Relaxed structures: HgPbSSe

Hydrostatic pressure was applied to HgPbSSe. The atoms and the lattice relaxed at each pressure.

HgPbSSe (P2/m), at 1.5 GPa, relaxed in PBEsol (VASP) (doubtful: the reference from which the result counts may be unsound):
{"group": "P2/m", "cell": {"a": 6.893, "b": 4.135, "c": 7.034, "beta": 108.79}, "sites": [["Hg", "1e", 0.5, 0.5, 0], ["Hg", "1g", 0.5, 0, 0.5], ["Pb", "1a", 0, 0, 0], ["Pb", "1f", 0, 0.5, 0.5], ["S", "2m", 0.2608, 0, 0.7495], ["Se", "2n", 0.2766, 0.5, 0.2523]]}

HgPbSSe (P2/m), at 1.5 GPa, relaxed in r2SCAN (VASP):
{"group": "P2/m", "cell": {"a": 6.848, "b": 4.304, "c": 7.103, "beta": 103.08}, "sites": [["Hg", "1e", 0.5, 0.5, 0], ["Hg", "1g", 0.5, 0, 0.5], ["Pb", "1a", 0, 0, 0], ["Pb", "1f", 0, 0.5, 0.5], ["S", "2m", 0.2548, 0, 0.7171], ["Se", "2n", 0.2665, 0.5, 0.2305]]}

HgPbSSe (P2/m), at 3 GPa, relaxed in PBEsol (VASP) (doubtful: the reference from which the result counts may be unsound):
{"group": "P2/m", "cell": {"a": 6.865, "b": 4.095, "c": 7.009, "beta": 109.38}, "sites": [["Hg", "1e", 0.5, 0.5, 0], ["Hg", "1g", 0.5, 0, 0.5], ["Pb", "1a", 0, 0, 0], ["Pb", "1f", 0, 0.5, 0.5], ["S", "2m", 0.2613, 0, 0.7529], ["Se", "2n", 0.2758, 0.5, 0.254]]}

HgPbSSe (P2/m), at 3 GPa, relaxed in r2SCAN (VASP):
{"group": "P2/m", "cell": {"a": 6.877, "b": 4.202, "c": 7.016, "beta": 106.88}, "sites": [["Hg", "1e", 0.5, 0.5, 0], ["Hg", "1g", 0.5, 0, 0.5], ["Pb", "1a", 0, 0, 0], ["Pb", "1f", 0, 0.5, 0.5], ["S", "2m", 0.2577, 0, 0.7381], ["Se", "2n", 0.2751, 0.5, 0.2446]]}

HgPbSSe (P2/m), at 4.5 GPa, relaxed in PBEsol (VASP) (doubtful: the reference from which the result counts may be unsound):
{"group": "P2/m", "cell": {"a": 6.819, "b": 4.072, "c": 6.973, "beta": 109.57}, "sites": [["Hg", "1e", 0.5, 0.5, 0], ["Hg", "1g", 0.5, 0, 0.5], ["Pb", "1a", 0, 0, 0], ["Pb", "1f", 0, 0.5, 0.5], ["S", "2m", 0.2619, 0, 0.7537], ["Se", "2n", 0.2754, 0.5, 0.2543]]}

HgPbSSe (P2/m), at 4.5 GPa, relaxed in r2SCAN (VASP):
{"group": "P2/m", "cell": {"a": 6.872, "b": 4.138, "c": 7.011, "beta": 108.49}, "sites": [["Hg", "1e", 0.5, 0.5, 0], ["Hg", "1g", 0.5, 0, 0.5], ["Pb", "1a", 0, 0, 0], ["Pb", "1f", 0, 0.5, 0.5], ["S", "2m", 0.2594, 0, 0.7476], ["Se", "2n", 0.2757, 0.5, 0.2502]]}

HgPbSSe (P2/m), at 6 GPa, relaxed in PBEsol (VASP) (doubtful: the reference from which the result counts may be unsound):
{"group": "P2/m", "cell": {"a": 6.772, "b": 4.052, "c": 6.943, "beta": 109.71}, "sites": [["Hg", "1e", 0.5, 0.5, 0], ["Hg", "1g", 0.5, 0, 0.5], ["Pb", "1a", 0, 0, 0], ["Pb", "1f", 0, 0.5, 0.5], ["S", "2m", 0.2622, 0, 0.7543], ["Se", "2n", 0.2751, 0.5, 0.2546]]}

HgPbSSe (P2/m), at 6 GPa, relaxed in r2SCAN (VASP):
{"group": "P2/m", "cell": {"a": 6.837, "b": 4.102, "c": 6.999, "beta": 109.07}, "sites": [["Hg", "1e", 0.5, 0.5, 0], ["Hg", "1g", 0.5, 0, 0.5], ["Pb", "1a", 0, 0, 0], ["Pb", "1f", 0, 0.5, 0.5], ["S", "2m", 0.2602, 0, 0.7509], ["Se", "2n", 0.2751, 0.5, 0.2522]]}
